Monoclinic In5AlGa2P3Sb5 from first principles

In5AlGa2P3Sb5 was derived from In5Ga3P3Sb5 (Pm; itself made from InSb by substitution) by replacing 33.3% of the Ga by Al in an ordered pattern.

We optimised the atoms and lattice with plane-wave r2SCAN in VASP, keeping the symmetry. For comparison we relaxed it with PBEsol (VASP) and the machine-learned potential SevenNet-l3i5.

Computing times, on virtual CPUs of a shared Intel Xeon server
Method | k-points | One run
r2SCAN (VASP) | 4×6×2 | 3.8 min on 8 CPUs
PBEsol (VASP) | 4×6×2 | 2.3 min on 6 CPUs
r2SCAN+D4 (VASP) | 4×6×2 | 9.1 min on 6 CPUs
r2SCAN0 (VASP) | 2×4×1 | 22 min on 6 CPUs
SevenNet-l3i5 | n/a | under 1 s on 1 CPU
One run is the wall time to compute the 16-atom cell from scratch, at fixed geometry with those k-points, plus any analysis of its bands, orbitals and charges, which differs between methods.

The formation energy's elemental references include orthorhombic P.

Property | Method and value
Formation energy (eV/atom) | r2SCAN gives −0.245, PBEsol gives −0.101, SevenNet-l3i5 gives −0.170
Volume per atom (Å³) | r2SCAN gives 29.15, PBEsol gives 28.76, SevenNet-l3i5 gives 30.13
Bulk modulus (GPa) | SevenNet-l3i5 gives 44

It has no band gap in r2SCAN.

At 0 K, SevenNet-l3i5 finds no imaginary vibration in a supercell of 32 atoms.

The crystal is monoclinic (Pm). Its primitive cell in POSCAR format:
In5AlGa2P3Sb5
1.0
0 -1.2913 7.4259
4.3508 0 0
0 14.4343 0.0041
P Al Ga In Sb
3 1 2 5 5
Direct
0.9211 0 0.8139
0.1984 0 0.5654
0.7006 0 0.054
0.973 0 0.9848
0.7679 0.5 0.7589
0.489 0 0.5152
0.5178 0.5 0.0033
0.2263 0 0.7477
0.0217 0.5 0.5088
0.2517 0.5 0.2444
0.7483 0 0.2351
0.4468 0.5 0.8089
0.6859 0.5 0.5734
0.9383 0.5 0.3137
0.4467 0 0.3246
0.1665 0.5 0.0478

Al has 2 P at 2.43 and 2 Sb at 2.69 Å.